Magnetic moments of Mg2CoVO6 (P21/m)

The starting structure is that of MnVO3 (P21/m), with the V on one of its sites replaced by Co, and Mn replaced by Mg.

Method
VASP relaxed the atoms and the lattice in PBE+U, with PBE PAW potentials (O, Mg, V_pv, Co), a 520 eV cutoff, Gaussian smearing of 0.05 eV, U = 3.25 eV on V d, U = 3.32 eV on Co d and 5×3×5 k-points along the computed cell's own vectors. r2SCAN was run once at that geometry, with no U, from the same starting spins. The spins are collinear and spin–orbit coupling is left out, so no moment has an orbital part. An atom's moment is the part within a sphere round it, so the atoms' moments needn't add up to the cell's.

Computing times, on virtual CPUs of a shared server
Method | k-points | Work | Runs | Total CPU time
PBE+U (VASP) | 5×3×5 | 1 cell of 20 atoms, relaxed | 14 | 7.8 h
r2SCAN (VASP) | 5×3×5 | 1 cell of 20 atoms, fixed geometry | 1 | 56 min
A total includes any relaxation, mostly from another method's geometry, and further runs for band edges, spin states, other properties or references, whose cells and meshes can differ.

The PBE+U formation energy is against the pure elements, each relaxed by the same method but with no U on V or Co. It includes the fitted corrections of Wang et al. (2021) that the Materials Project uses: −0.687 eV for each O, −1.700 eV for each V and −1.638 eV for each Co. In a test on known compounds, such values lay typically 0.05 eV per atom from measured enthalpies, and over 0.18 in one case of ten. It doesn't show whether the crystal is stable against other compounds.

Results
Property | Method and value
Net spin moment of the 20-atom cell | PBE+U gives 0.00 μB, r2SCAN gives 0.00 μB
Formation energy | PBE+U gives −2.308 eV/atom
Volume | PBE+U gives 9.37 Å³ per atom

In PBE+U the state given has no atom with a moment of 0.1 μB or more, and a gap at the computed k-points. Its spins started with sizes of 3 μB on V and 0.6 μB on Co. The crystal was first relaxed from a start with parallel spins, and two other patterns of signs were then tried at that geometry. Both ended with much the same moments as the first. An order that wasn't tried may lie lower. The same was done from high starting moments on Co, which ended 5 meV per atom higher, with up to 3.0 μB on Co. The relaxation kept the symmetry of the atoms and their starting spins. Any distortions of under 0.02 Å were then averaged out.

Structure
The crystal is monoclinic, P21/m (No. 11), with a = 4.967 Å, b = 7.274 Å, c = 5.186 Å, β = 90.6°. These and the sites are of the conventional cell, and the computed one has 20 atoms.

Element | Site | Position | Spin moment in PBE+U (μB) | Spin moment in r2SCAN (μB)
O | 2e | 0.8710, 1/4, 0.0568 | 0.00 | 0.00
O | 2e | 0.6241, 1/4, 0.5482 | 0.00 | 0.00
O | 4f | 0.3155, 0.0640, 0.1968 | 0.00 | 0.00
O | 4f | 0.1916, 0.0639, 0.6898 | 0.00 | 0.00
Mg | 2e | 0.5168, 3/4, 0.0579 | 0.00 | 0.00
Mg | 2e | 0.0154, 1/4, 0.4267 | 0.00 | 0.00
V | 2d | 1/2, 0, 1/2 | 0.00 | 0.00
Co | 2a | 0, 0, 0 | 0.00 | 0.00